Relaxed structures: Cs2PbGeCl6

In Cs2PbGeCl6, every Cl atom was replaced by Br or I. Each began in the structure of Cs2PbGeCl6, and the atoms and the lattice relaxed within its symmetry.

Cs2PbGeBr6 (Fm-3m), relaxed in PBEsol:
{"group": "Fm-3m", "cell": {"a": 11.334}, "sites": [["Br", "24e", 0, 0, 0.259], ["Cs", "8c", 0.25, 0.25, 0.25], ["Ge", "4b", 0, 0, 0.5], ["Pb", "4a", 0, 0, 0]]}

Cs2PbGeBr6 (Fm-3m), held on the lattice of Cs2PbGeCl6, relaxed in PBEsol:
{"group": "Fm-3m", "cell": {"a": 10.826}, "sites": [["Br", "24e", 0, 0, 0.2591], ["Cs", "8c", 0.25, 0.25, 0.25], ["Ge", "4b", 0, 0, 0.5], ["Pb", "4a", 0, 0, 0]]}
